Relaxed structures from a DFT study of interstitial Pt in ZrO2 (Pca21)

They can include metastable forms and reference structures, such as a clean host or a free molecule. Learned potentials proposed many of the starting structures, and made any amorphous part.

A periodic cell (O128PtZr64, charge +4), relaxed in r2SCAN:
193
Lattice="0 10.1442 10.1948 0 10.1442 -10.1948 -10.5722 10.1442 0" pbc="T T T"
O -3.841 15.022 -8.907
O -6.476 15.404 -8.902
O -1.073 10.238 -8.849
O -1.895 12.955 -8.448
O -7.092 18.038 -8.331
Zr -2.795 11.337 -7.603
Zr -5.433 14.015 -7.64
Zr -8.057 16.359 -7.619
Zr -0.21 8.85 -7.513
O -4.068 15.038 -6.359
O -9.403 20.191 -6.425
O -1.482 10.279 -6.309
O -6.72 15.399 -6.349
O -0.775 12.991 -5.865
O -3.387 17.443 -5.873
O -8.727 17.464 -5.922
O -0.765 7.894 -5.803
O -3.384 12.329 -5.823
O -5.998 13.025 -5.807
O -6.006 18.069 -5.82
O -8.772 22.541 -5.59
Zr -2.552 8.927 -5.056
Zr -5.143 11.319 -5.087
Zr -7.764 14.003 -5.087
Zr -2.493 14.027 -5.095
Zr -10.41 16.354 -5.072
Zr -5.123 16.386 -5.092
Zr -7.782 19.077 -5.106
Zr -10.532 21.473 -5.036
O -9.177 20.084 -3.86
O -6.524 20.474 -3.853
O -1.215 5.252 -3.806
O -3.894 9.945 -3.797
O -6.529 10.32 -3.78
O -1.258 10.29 -3.792
O -9.141 15.033 -3.811
O -3.88 15.006 -3.806
O -6.501 15.387 -3.821
O -1.24 15.383 -3.81
O -3.879 20.101 -3.808
O -9.167 25.154 -3.804
O -1.926 7.938 -3.257
O -4.562 12.323 -3.258
O -7.201 13.006 -3.263
O -1.906 12.982 -3.325
O -9.842 17.411 -3.298
O -4.571 17.401 -3.281
O -7.213 18.093 -3.319
O -1.941 18.084 -3.277
O -7.202 23.164 -3.301
O -9.916 22.421 -3.189
Zr -8.179 11.299 -2.687
Zr -0.175 3.896 -2.555
Zr -0.141 8.961 -2.553
Zr -2.77 11.301 -2.589
Zr -5.424 14.029 -2.602
Zr -8.086 16.435 -2.573
Zr -2.811 16.398 -2.558
Zr -5.44 19.12 -2.558
Zr -8.096 21.463 -2.57
Zr -2.799 6.255 -2.534
Zr -5.46 8.917 -2.53
Zr -0.159 14.012 -2.532
O -1.424 5.258 -1.262
O -6.975 10.23 -1.262
O -1.4 10.339 -1.255
O -4.08 14.991 -1.251
O -9.366 15.071 -1.272
O -6.658 15.407 -1.302
O -1.411 15.428 -1.272
O -9.33 20.084 -1.284
O -4.081 20.091 -1.256
O -6.703 20.476 -1.291
O -9.35 25.167 -1.264
O -4.028 9.926 -1.245
O -1.501 20.493 -1.201
O -8.694 27.549 -0.868
O -0.689 2.886 -0.752
O -3.22 12.411 -0.811
O -8.651 12.527 -0.787
O -5.986 18.091 -0.751
O -3.37 22.509 -0.766
O -3.345 7.266 -0.736
O -6.033 7.902 -0.747
O -0.665 7.956 -0.744
O -0.667 13.067 -0.695
O -8.606 17.379 -0.717
O -3.338 17.392 -0.731
O -0.73 18.091 -0.748
O -8.602 22.474 -0.737
O -5.991 23.173 -0.714
O -6.02 12.857 -0.626
Zr -2.486 3.886 -0.005
Zr -5.099 6.222 -0.001
Zr -2.399 8.913 0.011
Zr -2.414 14.104 0.008
Zr -7.814 14.328 -0.029
Zr -10.429 16.429 0.021
Zr -5.079 16.44 -0.009
Zr -7.748 19.113 -0.012
Zr -2.472 19.087 0.02
Zr -10.373 21.477 -0.011
Zr -5.107 21.475 0.002
Zr -7.766 24.166 0.008
Zr -10.41 26.547 -0.041
Zr -7.785 8.667 0.136
Zr -4.65 11.348 0.107
Zr -10.505 11.37 0.065
Pt -7.289 11.524 0.223
O -6.111 10.198 1.136
O -8.654 10.345 1.148
O -1.208 5.239 1.284
O -1.089 10.336 1.319
O -3.834 15.044 1.293
O -9.134 15.086 1.303
O -6.49 15.394 1.279
O -1.172 15.443 1.296
O -9.088 20.117 1.272
O -3.792 20.119 1.304
O -6.463 20.471 1.276
O -9.141 25.258 1.289
O -3.59 10.025 1.356
O -7.278 12.963 1.645
O -9.641 27.842 1.577
O -4.498 7.295 1.767
O -1.853 7.904 1.785
O -1.888 13.049 1.791
O -9.825 17.419 1.822
O -4.545 17.421 1.808
O -1.892 18.04 1.836
O -7.192 18.096 1.816
O -9.808 22.516 1.804
O -4.557 22.479 1.829
O -7.207 23.184 1.838
O -9.851 12.37 1.912
O -4.459 12.394 1.863
Zr -2.781 6.249 2.544
Zr -0.139 14.024 2.54
Zr -5.399 14.075 2.546
Zr -5.427 19.114 2.544
Zr -8.07 21.474 2.543
Zr -0.183 3.9 2.569
Zr -5.327 8.905 2.623
Zr -0.119 8.954 2.556
Zr -2.798 16.386 2.569
Zr -8.081 16.459 2.592
Zr -2.656 11.395 2.667
Zr -8.105 11.54 2.959
O -1.437 5.247 3.84
O -6.732 10.246 3.774
O -9.347 15.015 3.844
O -4.091 15 3.843
O -6.679 15.378 3.824
O -1.423 15.381 3.847
O -9.339 20.1 3.822
O -6.705 20.475 3.84
O -9.352 25.172 3.839
O -4.057 9.995 3.864
O -1.407 10.287 3.881
O -4.092 20.087 3.855
O -6.235 12.849 4.12
O -0.774 12.952 4.296
O -6.008 18.077 4.342
O -0.723 7.926 4.366
O -3.412 12.376 4.405
O -8.64 17.391 4.386
O -3.371 17.378 4.372
O -8.651 22.462 4.393
Zr -2.481 8.931 5.132
Zr -5.134 11.326 5.099
Zr -2.483 14.039 5.13
Zr -7.757 14.116 5.149
Zr -10.439 16.4 5.114
Zr -5.127 16.412 5.102
Zr -7.751 19.09 5.082
Zr -10.428 21.448 5.082
O -9.173 20.061 6.348
O -1.221 10.335 6.418
O -3.861 15.048 6.386
O -6.498 15.386 6.373
O -4.589 12.348 6.876
O -1.925 13.025 6.916
O -9.873 17.405 6.905
O -4.569 17.435 6.904
O -7.194 18.068 6.883
O -9.865 22.505 6.872
Zr -8.095 16.378 7.608
Zr -0.17 8.959 7.678
Zr -2.813 11.32 7.652
Zr -5.441 14.015 7.678
O -4.065 15.031 8.932
O -6.722 15.395 8.927
O -9.51 20.262 8.918

A periodic cell (O128PtZr64, charge +2), relaxed in r2SCAN:
193
Lattice="0 10.1442 10.1948 0 10.1442 -10.1948 -10.5722 10.1442 0" pbc="T T T"
O -1.257 10.33 -8.89
O -3.86 15.041 -8.914
O -6.5 15.414 -8.909
O -9.227 19.98 -8.789
O -1.949 13.028 -8.366
O -7.206 18.074 -8.325
Zr -0.212 8.917 -7.616
Zr -2.821 11.331 -7.62
Zr -5.446 14.034 -7.641
Zr -8.099 16.362 -7.625
O -4.064 15.035 -6.364
O -6.708 15.399 -6.355
O -1.465 10.313 -6.333
O -9.442 20.1 -6.262
O -0.74 7.923 -5.801
O -3.367 12.328 -5.798
O -5.993 13.025 -5.81
O -0.734 13.024 -5.83
O -8.644 17.401 -5.806
O -3.365 17.424 -5.835
O -5.992 18.099 -5.795
O -8.71 22.498 -5.751
Zr -2.508 8.939 -5.079
Zr -5.132 11.325 -5.078
Zr -7.758 14.026 -5.083
Zr -2.487 14.031 -5.098
Zr -10.415 16.384 -5.096
Zr -5.124 16.389 -5.089
Zr -7.782 19.09 -5.061
Zr -10.49 21.495 -5.017
O -1.215 5.262 -3.803
O -3.878 9.942 -3.805
O -6.521 10.327 -3.779
O -1.239 10.307 -3.788
O -9.154 15.024 -3.809
O -3.862 15.03 -3.82
O -6.513 15.411 -3.816
O -1.23 15.401 -3.81
O -9.151 20.108 -3.778
O -3.866 20.107 -3.804
O -6.502 20.483 -3.823
O -9.153 25.168 -3.813
O -4.554 12.329 -3.251
O -7.197 13.02 -3.259
O -1.903 13.002 -3.298
O -9.859 17.419 -3.281
O -4.572 17.411 -3.268
O -7.214 18.119 -3.256
O -1.934 18.114 -3.252
O -7.217 23.173 -3.285
O -1.935 7.954 -3.245
O -9.877 22.47 -3.219
Zr -8.158 11.327 -2.675
Zr -2.775 11.304 -2.583
Zr -5.413 14.038 -2.552
Zr -8.104 16.432 -2.582
Zr -2.803 16.402 -2.559
Zr -0.167 3.899 -2.542
Zr -2.798 6.26 -2.536
Zr -5.455 8.924 -2.523
Zr -0.146 8.964 -2.527
Zr -0.151 14.042 -2.532
Zr -5.435 19.12 -2.541
Zr -8.083 21.476 -2.534
O -1.419 5.261 -1.257
O -4.052 9.962 -1.253
O -6.899 10.318 -1.255
O -1.407 10.344 -1.25
O -9.346 15.082 -1.274
O -4.016 15.063 -1.277
O -1.394 15.443 -1.266
O -6.669 15.512 -1.292
O -4.073 20.117 -1.26
O -6.704 20.487 -1.265
O -9.335 25.181 -1.267
O -9.345 20.104 -1.244
O -3.205 12.384 -0.773
O -8.67 12.547 -0.827
O -0.7 2.874 -0.718
O -3.357 7.276 -0.724
O -6.029 7.944 -0.729
O -0.689 7.959 -0.715
O -0.657 13.08 -0.689
O -5.827 13.173 -0.693
O -8.623 17.409 -0.711
O -3.34 17.419 -0.724
O -5.966 18.134 -0.692
O -0.702 18.122 -0.684
O -8.612 22.477 -0.704
O -3.357 22.492 -0.723
O -5.988 23.182 -0.721
O -8.669 27.548 -0.747
Zr -2.487 3.889 0.008
Zr -5.119 6.251 -0.005
Zr -2.44 8.948 0.017
Zr -10.502 11.312 0.045
Zr -4.772 11.422 0.047
Zr -2.43 14.108 0.007
Zr -7.751 14.291 -0.046
Zr -10.417 16.421 0.017
Zr -5.081 16.439 -0.003
Zr -7.759 19.116 0.006
Zr -2.504 19.116 0.01
Zr -10.392 21.49 0.016
Zr -5.128 21.481 0.009
Zr -7.76 24.181 0.003
Zr -10.417 26.541 0.005
Zr -7.822 8.822 0.104
Pt -7.345 11.552 0.265
O -6.235 10.212 1.198
O -1.211 5.256 1.29
O -3.69 10.024 1.318
O -1.141 10.332 1.312
O -9.134 15.049 1.286
O -3.851 15.042 1.29
O -6.5 15.401 1.291
O -1.216 15.421 1.291
O -9.115 20.109 1.295
O -3.871 20.105 1.296
O -6.498 20.487 1.294
O -9.15 25.163 1.282
O -4.553 7.288 1.803
O -1.9 7.936 1.82
O -7.321 12.931 1.751
O -1.91 13.037 1.811
O -9.852 17.408 1.836
O -4.573 17.406 1.838
O -7.217 18.103 1.842
O -1.948 18.091 1.837
O -4.578 22.484 1.835
O -7.216 23.183 1.841
O -9.86 27.52 1.842
O -9.925 12.305 1.856
O -4.511 12.377 1.86
O -9.844 22.478 1.859
Zr -2.795 6.256 2.549
Zr -0.153 14.028 2.549
Zr -5.447 19.114 2.549
Zr -0.178 3.895 2.56
Zr -5.39 8.922 2.615
Zr -0.135 8.958 2.56
Zr -2.713 11.36 2.618
Zr -5.421 14.059 2.561
Zr -8.095 16.433 2.579
Zr -2.804 16.4 2.568
Zr -8.075 21.477 2.563
Zr -8.284 11.274 2.758
O -1.428 5.259 3.834
O -4.07 9.978 3.85
O -6.758 10.301 3.806
O -9.358 15.025 3.836
O -4.082 15.013 3.831
O -6.706 15.391 3.821
O -1.427 15.389 3.84
O -9.343 20.095 3.837
O -4.087 20.096 3.847
O -9.348 25.156 3.84
O -1.412 10.308 3.863
O -6.706 20.471 3.851
O -6.044 12.992 4.304
O -0.712 7.946 4.39
O -3.355 12.341 4.415
O -0.734 12.996 4.35
O -8.642 17.397 4.393
O -3.366 17.387 4.388
O -6.006 18.085 4.373
O -8.629 22.456 4.424
Zr -2.481 8.949 5.127
Zr -5.135 11.336 5.103
Zr -2.479 14.037 5.12
Zr -7.763 14.057 5.11
Zr -10.426 16.401 5.112
Zr -5.132 16.402 5.1
Zr -7.757 19.093 5.095
Zr -10.425 21.459 5.085
O -1.22 10.344 6.404
O -3.864 15.046 6.381
O -6.512 15.4 6.371
O -9.172 20.072 6.368
O -4.581 12.346 6.913
O -1.931 13.045 6.939
O -9.872 17.404 6.943
O -4.585 17.421 6.926
O -7.216 18.091 6.919
O -9.878 22.489 6.9
Zr -2.81 11.337 7.648
Zr -8.094 16.389 7.632
Zr -0.169 8.964 7.678
Zr -5.446 14.035 7.656
O -4.065 15.036 8.93
O -6.708 15.413 8.924
O -1.466 10.338 8.954
O -9.427 20.2 8.952

A periodic cell (O128PtZr64), relaxed in r2SCAN:
193
Lattice="0 10.1442 10.1948 0 10.1442 -10.1948 -10.5722 10.1442 0" pbc="T T T"
O -1.26 10.339 -8.909
O -3.87 15.037 -8.907
O -6.507 15.411 -8.917
O -9.255 19.914 -8.837
O -7.217 18.094 -8.375
O -1.974 13.056 -8.333
Zr -5.45 14.037 -7.654
Zr -0.184 8.93 -7.634
Zr -2.814 11.329 -7.644
Zr -8.1 16.389 -7.644
O -1.439 10.322 -6.356
O -4.074 15.035 -6.365
O -6.713 15.403 -6.366
O -9.388 20.114 -6.314
O -0.711 7.938 -5.79
O -3.347 12.333 -5.809
O -5.985 13.03 -5.832
O -0.715 13.044 -5.794
O -8.632 17.407 -5.814
O -3.352 17.406 -5.815
O -5.993 18.107 -5.831
O -8.668 22.472 -5.692
Zr -2.483 8.945 -5.097
Zr -5.123 11.332 -5.115
Zr -7.761 14.022 -5.1
Zr -2.487 14.036 -5.097
Zr -10.406 16.383 -5.092
Zr -5.131 16.4 -5.099
Zr -7.774 19.113 -5.092
Zr -10.445 21.483 -5.056
O -6.504 10.315 -3.881
O -1.183 5.231 -3.797
O -3.864 9.946 -3.83
O -1.23 10.318 -3.809
O -9.129 15.015 -3.799
O -3.863 15.03 -3.823
O -6.507 15.403 -3.822
O -1.22 15.405 -3.814
O -9.148 20.098 -3.799
O -3.854 20.099 -3.818
O -6.5 20.478 -3.819
O -9.136 25.159 -3.829
O -1.93 7.945 -3.259
O -4.562 12.319 -3.26
O -7.177 12.986 -3.308
O -1.93 13.026 -3.274
O -9.856 17.414 -3.279
O -4.578 17.407 -3.272
O -7.211 18.113 -3.276
O -1.932 18.101 -3.272
O -7.232 23.183 -3.253
O -9.896 22.452 -3.209
Zr -8.103 11.286 -2.661
Zr -5.432 8.94 -2.588
Zr -0.148 8.967 -2.551
Zr -2.778 11.312 -2.579
Zr -5.432 14.03 -2.561
Zr -8.098 16.429 -2.569
Zr -2.802 16.398 -2.562
Zr -0.126 3.849 -2.511
Zr -2.785 6.235 -2.54
Zr -0.153 14.036 -2.544
Zr -5.439 19.112 -2.547
Zr -8.088 21.482 -2.549
O -6.66 10.194 -1.412
O -1.42 5.243 -1.252
O -4.012 9.927 -1.289
O -1.402 10.342 -1.272
O -4.036 15.044 -1.285
O -9.368 15.131 -1.263
O -1.412 15.421 -1.27
O -6.691 15.467 -1.291
O -9.346 20.101 -1.264
O -4.059 20.1 -1.271
O -6.704 20.484 -1.277
O -9.348 25.174 -1.272
O -8.806 12.645 -1.026
O -0.734 2.859 -0.678
O -3.335 7.245 -0.708
O -5.997 7.916 -0.732
O -0.703 7.971 -0.728
O -3.281 12.332 -0.737
O -5.874 13.144 -0.7
O -0.69 13.056 -0.703
O -8.629 17.429 -0.712
O -3.341 17.414 -0.735
O -5.978 18.121 -0.708
O -0.7 18.102 -0.715
O -8.625 22.471 -0.706
O -3.348 22.47 -0.712
O -5.987 23.176 -0.719
O -8.658 27.541 -0.743
Zr -2.491 3.884 0.01
Zr -5.122 6.244 -0.008
Zr -7.784 8.89 -0.007
Zr -2.465 8.955 -0.01
Zr -4.957 11.347 -0.029
Zr -2.465 14.064 -0.002
Zr -7.775 14.26 0.02
Zr -10.436 16.434 0.013
Zr -5.091 16.421 -0.014
Zr -7.763 19.119 -0.002
Zr -2.484 19.11 -0.003
Zr -10.407 21.479 -0.009
Zr -5.122 21.475 -0.008
Zr -7.763 24.177 -0.009
Zr -10.417 26.537 0.004
Zr -10.433 11.29 0.056
Pt -7.613 11.661 0.169
O -6.475 10.349 1.242
O -1.23 5.272 1.29
O -3.835 9.971 1.276
O -1.21 10.335 1.278
O -3.862 15.04 1.273
O -9.177 15.057 1.288
O -1.226 15.396 1.279
O -6.509 15.458 1.273
O -9.147 20.106 1.271
O -3.869 20.099 1.277
O -6.501 20.483 1.267
O -9.145 25.155 1.276
O -4.576 7.28 1.832
O -1.928 7.952 1.819
O -4.584 12.339 1.824
O -1.941 13.032 1.823
O -9.86 17.416 1.836
O -4.567 17.412 1.818
O -1.938 18.089 1.819
O -9.87 22.473 1.832
O -4.585 22.476 1.829
O -7.22 23.178 1.823
O -9.98 12.289 1.926
O -7.229 18.121 1.852
O -9.892 27.479 1.866
O -7.304 13.244 2.275
Zr -2.812 6.262 2.547
Zr -0.158 8.967 2.541
Zr -0.157 14.029 2.543
Zr -5.44 19.113 2.535
Zr -8.084 21.475 2.53
Zr -0.193 3.906 2.571
Zr -5.449 8.959 2.558
Zr -2.787 11.338 2.561
Zr -5.45 14.041 2.588
Zr -8.086 16.421 2.576
Zr -2.806 16.39 2.55
Zr -8.201 11.365 2.675
O -1.432 5.266 3.836
O -4.07 9.956 3.824
O -6.721 10.344 3.827
O -1.426 10.32 3.823
O -9.352 15.036 3.83
O -4.045 15.03 3.84
O -1.416 15.402 3.837
O -9.344 20.093 3.808
O -4.069 20.107 3.823
O -6.702 20.482 3.797
O -9.348 25.16 3.836
O -6.668 15.48 3.853
O -0.713 13.012 4.347
O -0.705 7.952 4.375
O -3.33 12.322 4.388
O -8.638 17.4 4.382
O -3.347 17.407 4.367
O -5.968 18.114 4.377
O -8.625 22.465 4.363
O -5.917 13.081 4.501
Zr -2.477 8.956 5.098
Zr -5.114 11.327 5.115
Zr -2.463 14.028 5.108
Zr -7.73 14.051 5.066
Zr -10.412 16.399 5.103
Zr -5.107 16.401 5.105
Zr -7.741 19.097 5.059
Zr -10.415 21.461 5.058
O -9.152 20.067 6.342
O -1.21 10.328 6.373
O -3.841 15.011 6.383
O -6.497 15.399 6.38
O -9.86 22.474 6.829
O -1.91 13.021 6.944
O -9.863 17.392 6.929
O -4.557 17.367 6.934
O -7.203 18.073 6.885
O -4.566 12.315 6.954
Zr -0.162 8.952 7.64
Zr -5.447 14.023 7.637
Zr -8.079 16.382 7.621
Zr -2.792 11.326 7.651
O -1.421 10.324 8.931
O -4.066 15.018 8.928
O -6.709 15.4 8.92
O -9.372 20.14 8.899

A periodic cell (O128PtZr64, charge -2), relaxed in r2SCAN:
193
Lattice="0 10.1442 10.1948 0 10.1442 -10.1948 -10.5722 10.1442 0" pbc="T T T"
O -1.281 10.289 -9.003
O -3.917 15.041 -8.937
O -6.52 15.415 -8.935
O -9.248 19.844 -8.94
O -7.22 18.074 -8.363
O -2.082 13.163 -8.28
Pt -0.083 12.005 -7.84
Zr -0.172 8.931 -7.659
Zr -2.856 11.321 -7.66
Zr -5.456 14.043 -7.682
Zr -8.103 16.401 -7.651
O -1.459 10.264 -6.384
O -4.071 15.038 -6.38
O -6.707 15.391 -6.386
O -9.288 19.978 -6.33
O -5.973 13.03 -5.878
O -0.704 7.92 -5.794
O -3.325 12.324 -5.798
O -8.601 17.351 -5.785
O -3.378 17.43 -5.843
O -5.993 18.088 -5.818
O -0.671 13.18 -5.586
O -8.51 22.394 -5.589
Zr -2.475 8.95 -5.095
Zr -5.132 11.352 -5.111
Zr -7.773 14.02 -5.135
Zr -2.485 14.04 -5.074
Zr -10.397 16.377 -5.075
Zr -5.131 16.388 -5.101
Zr -7.762 19.096 -5.111
Zr -10.344 21.492 -5.12
O -6.495 10.309 -3.873
O -1.167 5.227 -3.807
O -3.86 9.961 -3.832
O -1.213 10.356 -3.844
O -9.09 15.004 -3.784
O -3.873 15.04 -3.811
O -6.496 15.402 -3.827
O -1.221 15.443 -3.795
O -9.15 20.102 -3.818
O -3.863 20.099 -3.836
O -6.503 20.483 -3.826
O -9.123 25.187 -3.8
O -7.133 12.965 -3.424
O -1.927 7.957 -3.264
O -4.58 12.333 -3.262
O -9.856 17.415 -3.264
O -4.575 17.412 -3.281
O -1.932 18.102 -3.295
O -1.983 13.078 -3.197
O -7.219 18.107 -3.248
O -9.885 22.462 -3.206
O -7.222 23.215 -3.207
Zr -8.116 11.335 -2.702
Zr -5.45 8.962 -2.58
Zr -0.151 8.981 -2.587
Zr -2.809 11.335 -2.566
Zr -0.166 14.044 -2.565
Zr -5.451 19.105 -2.565
Zr -8.093 21.487 -2.578
Zr -0.019 3.761 -2.453
Zr -2.757 6.228 -2.549
Zr -5.484 14.039 -2.547
Zr -8.085 16.39 -2.521
Zr -2.809 16.41 -2.544
O -8.957 12.765 -1.435
O -1.424 5.233 -1.266
O -4.065 9.942 -1.286
O -1.427 10.346 -1.295
O -6.707 10.38 -1.329
O -4.083 15.013 -1.276
O -6.733 15.362 -1.28
O -1.428 15.414 -1.267
O -9.346 20.111 -1.295
O -4.053 20.093 -1.287
O -6.698 20.491 -1.292
O -9.361 25.182 -1.269
O -9.398 15.17 -1.246
O -5.998 7.963 -0.761
O -0.7 18.099 -0.761
O -3.337 7.253 -0.716
O -0.711 7.992 -0.73
O -3.382 12.321 -0.711
O -6.066 13.008 -0.688
O -0.709 13.042 -0.72
O -8.639 17.449 -0.697
O -3.361 17.388 -0.725
O -5.991 18.094 -0.728
O -8.619 22.467 -0.711
O -3.348 22.468 -0.721
O -5.973 23.187 -0.715
O -8.625 27.551 -0.691
O -0.75 2.862 -0.627
Zr -10.25 11.33 -0.101
Zr -2.501 3.894 -0.002
Zr -5.139 6.263 -0.033
Zr -7.758 9.007 -0.01
Zr -2.492 8.978 -0.024
Zr -5.145 11.301 -0.023
Zr -2.491 14.032 -0.027
Zr -10.431 16.448 -0.024
Zr -5.159 16.368 -0.013
Zr -7.76 19.127 -0.029
Zr -2.47 19.112 -0.041
Zr -10.414 21.477 -0.035
Zr -5.122 21.47 -0.03
Zr -7.768 24.18 -0.019
Zr -10.411 26.555 0
Zr -7.86 13.844 0.09
O -8.339 11.88 0.557
O -1.22 10.341 1.24
O -9.161 20.085 1.235
O -6.506 20.473 1.249
O -1.311 5.383 1.256
O -3.853 9.971 1.264
O -6.457 10.251 1.264
O -9.205 15.016 1.292
O -3.876 15.021 1.267
O -6.536 15.39 1.26
O -1.234 15.389 1.26
O -3.888 20.074 1.259
O -9.148 25.146 1.27
O -4.589 7.274 1.792
O -1.957 7.991 1.837
O -4.644 12.323 1.845
O -1.961 13.03 1.792
O -4.602 17.378 1.827
O -7.232 18.111 1.832
O -1.939 18.069 1.786
O -9.88 22.461 1.803
O -4.608 22.455 1.815
O -7.221 23.178 1.794
O -9.879 17.369 1.867
O -9.916 27.451 1.891
O -7.292 13.22 2.223
Zr -2.869 6.291 2.518
Zr -0.169 8.957 2.506
Zr -2.819 11.348 2.525
Zr -0.166 14.035 2.52
Zr -8.052 16.394 2.531
Zr -2.804 16.386 2.529
Zr -5.438 19.102 2.525
Zr -8.084 21.467 2.49
Zr -0.2 4.263 2.644
Zr -5.448 8.96 2.556
Zr -8.105 11.333 2.559
Zr -5.442 14.055 2.586
O -4.056 9.961 3.813
O -6.665 10.333 3.82
O -1.438 10.314 3.761
O -4.035 15.035 3.84
O -1.419 15.397 3.819
O -6.664 15.475 3.847
O -9.33 20.078 3.751
O -4.084 20.126 3.81
O -6.704 20.485 3.785
O -9.363 25.138 3.835
O -1.454 5.387 3.877
O -9.307 15.097 3.882
O -0.738 12.999 4.285
O -3.347 17.419 4.348
O -8.617 22.468 4.278
O -0.682 8 4.398
O -3.33 12.326 4.383
O -8.616 17.419 4.379
O -5.962 18.119 4.373
O -5.902 13.105 4.508
Zr -7.742 19.106 5.043
Zr -10.42 21.445 4.965
Zr -2.488 8.974 5.063
Zr -5.117 11.33 5.088
Zr -7.724 14.04 5.102
Zr -2.432 14.03 5.116
Zr -5.098 16.41 5.097
Zr -10.39 16.47 5.162
O -1.227 10.336 6.307
O -9.164 20.073 6.292
O -3.83 15.029 6.378
O -6.48 15.416 6.385
O -9.882 22.469 6.631
O -4.568 12.322 6.943
O -4.552 17.409 6.922
O -7.216 18.098 6.902
O -1.891 13.018 6.957
O -9.851 17.413 6.956
Zr -0.18 8.988 7.597
Zr -2.789 11.33 7.62
Zr -5.432 14.031 7.632
Zr -8.071 16.412 7.662
O -1.395 10.315 8.846
O -9.274 20.114 8.829
O -4.066 15.035 8.915
O -6.702 15.409 8.919
